Relaxed structures: MgZnSiO4

In MgZnSiO4, one Zn atom in 4 was replaced by Al or In. All runs used one cell of 28 atoms, in which the atoms and the lattice relaxed.

In substituting for Zn in MgZnSiO4 (I212121), 1 in 4, spin-polarized, relaxed in PBEsol (VASP):
28
Lattice="-6.5333 -0.051 0 -0.0535 -6.9729 0 0 0 7.2366" pbc="T T T"
O -3.407 -3.49 0.426
O -3.153 -0.047 0.426
In -0.013 -1.743 0.61
O -5.045 -5.66 1.74
O -1.569 -4.851 1.74
Si -4.077 -6.992 1.842
Si -2.536 -3.519 1.842
O -1.65 -2.133 1.987
O -4.91 -1.404 1.987
Zn -0.04 -5.23 2.931
O -3.158 -6.912 3.203
O -3.456 -3.599 3.203
Mg -4.938 -2.423 3.685
Mg -1.622 -1.115 3.685
O -0.106 -6.918 4.008
O -6.507 -3.592 4.008
Zn -3.307 -5.255 4.218
Si -5.719 -6.962 5.378
Si -0.894 -3.548 5.378
O -1.754 -2.131 5.389
O -4.806 -1.407 5.389
O -4.758 -5.641 5.452
O -1.856 -4.869 5.452
Zn -3.28 -1.769 6.632
O -0.105 -6.819 6.754
O -6.508 -3.692 6.754
Mg -1.702 -5.752 7.215
Mg -4.912 -4.758 7.215
